Relaxed structures: SnGeSi4N8

The amount of S in SnGeSi4N8 was varied, by putting it in place of one N atom (site 4 of 8) in cells of 42, 28 and 14 atoms. In each cell the atoms and the lattice relaxed.

S substituting for N (site 4 of 8) in SnGeSi4N8 (Pm), 4.17% S, relaxed in PBEsol (VASP):
42
Lattice="3.8629 0 7.0526 7.7781 0 -0.029 0 9.1023 0" pbc="T T T"
N 5.429 6.068 -0.012
Sn 5.375 1.517 1.07
Sn 5.318 4.472 1.114
Sn 5.318 7.664 1.114
Si 2.131 4.557 1.659
Si 2.131 7.58 1.659
N 1.285 6.068 2.089
N 1.338 3.072 2.277
N 1.338 9.064 2.277
N 3.724 4.568 2.366
N 3.724 7.569 2.366
Si 2.178 1.517 2.488
N 3.874 1.517 2.485
N 6.787 1.517 2.618
N 6.763 4.557 2.552
N 6.763 7.58 2.552
Si 7.513 3.058 2.991
Si 7.52 6.068 2.959
Si 7.513 9.079 2.991
Si 4.243 1.517 4.144
Si 4.072 4.587 4.074
Si 4.072 7.549 4.074
N 10.181 1.517 4.391
N 4.876 3.089 4.686
N 7.677 3.092 4.745
N 10.245 4.588 4.66
N 4.876 6.068 4.672
N 7.624 6.068 4.715
N 10.245 7.549 4.66
N 4.876 9.047 4.686
N 7.677 9.044 4.745
Ge 9.444 3.063 5.238
Ge 9.444 9.073 5.238
Ge 9.38 6.068 5.256
Si 6.274 3.221 5.745
Si 6.274 8.915 5.745
Si 6.255 6.068 5.826
N 6.216 4.598 6.86
N 6.216 7.539 6.86
N 9.919 0.013 6.97
S 6.155 1.517 7.025
N 9.919 3.021 6.97

S substituting for N (site 4 of 8) in SnGeSi4N8 (Pm), 6.25% S, relaxed in PBEsol (VASP):
28
Lattice="0 -6.1009 0 7.7677 0 -0.0167 3.8667 3.0504 7.1475" pbc="T T T"
Sn 5.318 -4.576 1.112
Sn 5.365 -1.525 1.055
Si 2.131 -4.576 1.727
N 1.317 -3.091 2.305
N 1.317 0.041 2.305
N 3.736 -4.576 2.408
Si 2.144 -1.525 2.52
N 3.841 -1.525 2.474
N 6.72 -4.576 2.632
N 6.77 -1.525 2.618
Si 7.48 -3.065 3.039
Si 7.48 0.014 3.039
Si 4.188 -1.525 4.135
Si 4.1 1.525 4.126
N 10.146 -1.525 4.422
N 4.865 -3.033 4.735
N 4.865 -0.017 4.735
N 10.254 1.525 4.725
N 7.649 -3.029 4.796
N 7.649 -0.021 4.796
Ge 9.419 -3.059 5.306
Ge 9.419 0.008 5.306
Si 6.254 -2.918 5.818
Si 6.254 -0.132 5.818
N 6.214 -1.525 6.941
N 9.8 -2.998 7.057
N 9.8 -0.052 7.057
S 6.119 1.525 7.124

S substituting for N (site 4 of 8) in SnGeSi4N8 (Pm), 12.5% S, relaxed in PBEsol (VASP):
14
Lattice="0 3.0471 0 4.8539 0 8.7047 7.6852 0 1.1635" pbc="T T T"
Sn 5.685 1.524 1.614
N 2.152 0 3.302
N 4.637 1.524 3.457
Si 2.96 1.524 3.795
N 7.364 1.524 4.334
Si 5.642 1.524 4.834
Si 8.127 0 4.859
N 5.546 0 5.76
N 8.073 0 6.628
N 10.537 1.524 6.714
Si 6.494 0 7.23
Ge 9.759 0 7.421
S 5.976 1.524 8.602
N 9.676 0 9.231
